Relaxed structures: MgGeTe3

In MgGeTe3, a fraction x of the Mg atoms was replaced by Zn. Every composition used one cell of 20 atoms with 4 of these sites, and the atoms and the lattice relaxed.

MgGeTe3 (Pm), relaxed in PBEsol (VASP):
{"group": "Pm", "cell": {"a": 9.855, "b": 4.292, "c": 13.626, "beta": 90.91}, "sites": [["Ge", "1a", 0.4839, 0, 0.3587], ["Ge", "1b", 0.3285, 0.5, 0.977], ["Ge", "1b", 0.5275, 0.5, 0.6415], ["Ge", "1b", 0.9755, 0.5, 0.1408], ["Mg", "1a", 0.0334, 0, 0.8805], ["Mg", "1a", 0.6552, 0, 0.0085], ["Mg", "1a", 0.8537, 0, 0.5027], ["Mg", "1b", 0.1478, 0.5, 0.4905], ["Te", "1a", 0.0579, 0, 0.3574], ["Te", "1a", 0.1718, 0, 0.064], ["Te", "1a", 0.3321, 0, 0.5268], ["Te", "1a", 0.4553, 0, 0.8588], ["Te", "1a", 0.6777, 0, 0.7311], ["Te", "1a", 0.8213, 0, 0.233], ["Te", "1b", 0.1565, 0.5, 0.7738], ["Te", "1b", 0.3369, 0.5, 0.2668], ["Te", "1b", 0.5376, 0.5, 0.123], ["Te", "1b", 0.6697, 0.5, 0.4683], ["Te", "1b", 0.8369, 0.5, 0.9635], ["Te", "1b", 0.9407, 0.5, 0.6334]]}
